Relaxed structures: Ti3Pt5

Films of Ti3Pt5 with (110) faces were cut to different thicknesses. Each has the bulk's composition, and bare surfaces. The in-plane lattice was held at the bulk's, and all atoms relaxed.

Ti3Pt5 (P4/mmm), relaxed in r2SCAN:
{"group": "P4/mmm", "cell": {"a": 3.317, "c": 11.359}, "sites": [["Pt", "1b", 0, 0, 0.5], ["Pt", "2g", 0, 0, 0.2606], ["Pt", "2h", 0.5, 0.5, 0.1199], ["Ti", "1a", 0, 0, 0], ["Ti", "2h", 0.5, 0.5, 0.3607]]}

Ti3Pt5 (P4/mmm), relaxed in PBEsol:
{"group": "P4/mmm", "cell": {"a": 3.299, "c": 11.275}, "sites": [["Pt", "1b", 0, 0, 0.5], ["Pt", "2g", 0, 0, 0.26], ["Pt", "2h", 0.5, 0.5, 0.1204], ["Ti", "1a", 0, 0, 0], ["Ti", "2h", 0.5, 0.5, 0.3614]]}

The (110) surface of Ti3Pt5 (P4/mmm), 4.7 Å film, relaxed in r2SCAN:
16
Lattice="11.359 0 0 0 4.6913 0 0 0 15.3327" pbc="T T F"
Pt 2.963 2.346 6.523
Pt 8.396 2.346 6.523
Pt 1.333 0 6.574
Ti 4.068 0 6.581
Ti 7.291 0 6.581
Pt 10.026 0 6.574
Ti 0 2.346 6.577
Pt 5.679 2.346 6.674
Pt 5.679 0 8.659
Ti 0 0 8.756
Pt 2.963 0 8.81
Pt 8.396 0 8.81
Pt 1.333 2.346 8.759
Ti 4.068 2.346 8.752
Ti 7.291 2.346 8.752
Pt 10.026 2.346 8.759

The (110) surface of Ti3Pt5 (P4/mmm), 4.7 Å film, relaxed in PBEsol:
16
Lattice="11.2749 0 0 0 4.6652 0 0 0 15.3327" pbc="T T F"
Pt 2.939 2.333 6.535
Pt 8.336 2.333 6.535
Pt 1.326 0 6.595
Ti 4.048 0 6.568
Ti 7.227 0 6.568
Pt 9.949 0 6.595
Ti 0 2.333 6.564
Pt 5.637 2.333 6.686
Pt 5.637 0 8.646
Pt 1.326 2.333 8.738
Pt 9.949 2.333 8.738
Ti 0 0 8.768
Pt 2.939 0 8.798
Pt 8.336 0 8.798
Ti 4.048 2.333 8.764
Ti 7.227 2.333 8.764

The (110) surface of Ti3Pt5 (P4/mmm), 7.0 Å film, relaxed in r2SCAN:
24
Lattice="11.359 0 0 0 4.6913 0 0 0 17.6653" pbc="T T F"
Ti 4.079 0 6.535
Ti 7.28 0 6.535
Pt 2.946 2.346 6.527
Pt 8.413 2.346 6.527
Pt 1.359 0 6.584
Pt 10 0 6.584
Ti 0 2.346 6.585
Pt 5.679 2.346 6.713
Ti 0 0 8.833
Pt 2.986 0 8.833
Pt 5.679 0 8.833
Pt 8.373 0 8.833
Pt 1.349 2.346 8.833
Ti 4.095 2.346 8.833
Ti 7.264 2.346 8.833
Pt 10.01 2.346 8.833
Pt 5.679 2.346 10.952
Pt 1.359 0 11.082
Ti 4.079 0 11.131
Ti 7.28 0 11.131
Pt 10 0 11.082
Ti 0 2.346 11.08
Pt 2.946 2.346 11.138
Pt 8.413 2.346 11.138

The (110) surface of Ti3Pt5 (P4/mmm), 7.0 Å film, relaxed in PBEsol:
24
Lattice="11.2749 0 0 0 4.6652 0 0 0 17.6653" pbc="T T F"
Ti 4.056 0 6.537
Ti 7.219 0 6.537
Pt 2.919 2.333 6.544
Pt 8.356 2.333 6.544
Pt 1.353 0 6.598
Pt 9.921 0 6.598
Ti 0 2.333 6.587
Pt 5.637 2.333 6.719
Ti 0 0 8.833
Pt 2.962 0 8.833
Pt 5.637 0 8.833
Pt 8.313 0 8.833
Pt 1.342 2.333 8.833
Ti 4.071 2.333 8.833
Ti 7.204 2.333 8.833
Pt 9.933 2.333 8.833
Pt 5.637 2.333 10.946
Pt 1.353 0 11.067
Ti 4.056 0 11.128
Ti 7.219 0 11.128
Pt 9.921 0 11.067
Ti 0 2.333 11.078
Pt 2.919 2.333 11.122
Pt 8.356 2.333 11.122

The (110) surface of Ti3Pt5 (P4/mmm), 9.3 Å film, relaxed in r2SCAN:
32
Lattice="11.359 0 0 0 4.6913 0 0 0 19.998" pbc="T T F"
Ti 4.056 0 6.54
Ti 7.303 0 6.54
Pt 2.946 2.346 6.499
Pt 8.413 2.346 6.499
Pt 1.356 0 6.589
Pt 10.003 0 6.589
Ti 0 2.346 6.559
Pt 5.679 2.346 6.674
Ti 0 0 8.846
Pt 2.976 0 8.848
Pt 5.679 0 8.839
Pt 8.383 0 8.848
Pt 1.353 2.346 8.82
Ti 4.109 2.346 8.786
Ti 7.25 2.346 8.786
Pt 10.006 2.346 8.82
Pt 1.353 0 11.178
Ti 4.109 0 11.212
Ti 7.25 0 11.212
Pt 10.006 0 11.178
Ti 0 2.346 11.152
Pt 2.976 2.346 11.15
Pt 5.679 2.346 11.159
Pt 8.383 2.346 11.15
Pt 5.679 0 13.324
Ti 0 0 13.439
Pt 1.356 2.346 13.409
Pt 10.003 2.346 13.409
Pt 2.946 0 13.499
Pt 8.413 0 13.499
Ti 4.056 2.346 13.458
Ti 7.303 2.346 13.458

The (110) surface of Ti3Pt5 (P4/mmm), 9.3 Å film, relaxed in PBEsol:
32
Lattice="11.2749 0 0 0 4.6652 0 0 0 19.998" pbc="T T F"
Ti 0 2.333 6.55
Pt 2.924 2.333 6.5
Pt 8.351 2.333 6.5
Pt 1.354 0 6.629
Ti 4.031 0 6.562
Ti 7.244 0 6.562
Pt 9.921 0 6.629
Pt 5.637 2.333 6.677
Pt 5.637 0 8.846
Pt 1.347 2.333 8.789
Ti 4.083 2.333 8.78
Ti 7.192 2.333 8.78
Pt 9.928 2.333 8.789
Ti 0 0 8.872
Pt 2.945 0 8.883
Pt 8.33 0 8.883
Ti 0 2.333 11.126
Pt 2.945 2.333 11.115
Pt 8.33 2.333 11.115
Pt 1.347 0 11.209
Ti 4.083 0 11.218
Ti 7.192 0 11.218
Pt 9.928 0 11.209
Pt 5.637 2.333 11.152
Pt 5.637 0 13.321
Ti 0 0 13.448
Pt 1.354 2.333 13.369
Ti 4.031 2.333 13.436
Ti 7.244 2.333 13.436
Pt 9.921 2.333 13.369
Pt 2.924 0 13.498
Pt 8.351 0 13.498

The (110) surface of Ti3Pt5 (P4/mmm), 11.7 Å film, relaxed in r2SCAN:
40
Lattice="11.359 0 0 0 4.6913 0 0 0 22.3307" pbc="T T F"
Ti 4.061 0 6.518
Ti 7.298 0 6.518
Pt 2.948 2.346 6.507
Pt 8.411 2.346 6.507
Pt 1.355 0 6.582
Pt 10.004 0 6.582
Ti 0 2.346 6.563
Pt 5.679 2.346 6.679
Ti 0 0 8.836
Pt 2.977 0 8.825
Pt 5.679 0 8.762
Pt 8.382 0 8.825
Pt 1.352 2.346 8.81
Ti 4.101 2.346 8.8
Ti 7.258 2.346 8.8
Pt 10.007 2.346 8.81
Pt 1.367 0 11.165
Ti 4.12 0 11.165
Ti 7.239 0 11.165
Pt 9.992 0 11.165
Ti 0 2.346 11.165
Pt 2.958 2.346 11.165
Pt 5.679 2.346 11.165
Pt 8.401 2.346 11.165
Ti 0 0 13.495
Pt 2.977 0 13.505
Pt 8.382 0 13.505
Pt 1.352 2.346 13.521
Ti 4.101 2.346 13.531
Ti 7.258 2.346 13.531
Pt 10.007 2.346 13.521
Pt 5.679 0 13.569
Pt 1.355 0 15.749
Pt 10.004 0 15.749
Pt 5.679 2.346 15.652
Ti 4.061 0 15.813
Ti 7.298 0 15.813
Ti 0 2.346 15.767
Pt 2.948 2.346 15.824
Pt 8.411 2.346 15.824

The (110) surface of Ti3Pt5 (P4/mmm), 11.7 Å film, relaxed in PBEsol:
40
Lattice="11.2749 0 0 0 4.6652 0 0 0 22.3307" pbc="T T F"
Ti 4.038 0 6.529
Ti 7.237 0 6.529
Pt 2.921 2.333 6.535
Pt 8.353 2.333 6.535
Pt 1.349 0 6.609
Pt 9.926 0 6.609
Ti 0 2.333 6.577
Pt 5.637 2.333 6.701
Pt 2.951 0 8.839
Pt 5.637 0 8.762
Pt 8.324 0 8.839
Pt 1.346 2.333 8.819
Ti 4.077 2.333 8.817
Ti 7.198 2.333 8.817
Pt 9.929 2.333 8.819
Ti 0 0 8.851
Pt 1.363 0 11.165
Ti 4.097 0 11.165
Ti 7.178 0 11.165
Pt 9.912 0 11.165
Ti 0 2.333 11.165
Pt 2.928 2.333 11.165
Pt 5.637 2.333 11.165
Pt 8.347 2.333 11.165
Ti 0 0 13.48
Pt 2.951 0 13.491
Pt 8.324 0 13.491
Pt 1.346 2.333 13.512
Ti 4.077 2.333 13.514
Ti 7.198 2.333 13.514
Pt 9.929 2.333 13.512
Pt 5.637 0 13.569
Pt 5.637 2.333 15.629
Pt 1.349 0 15.722
Pt 9.926 0 15.722
Ti 4.038 0 15.801
Ti 7.237 0 15.801
Ti 0 2.333 15.754
Pt 2.921 2.333 15.796
Pt 8.353 2.333 15.796
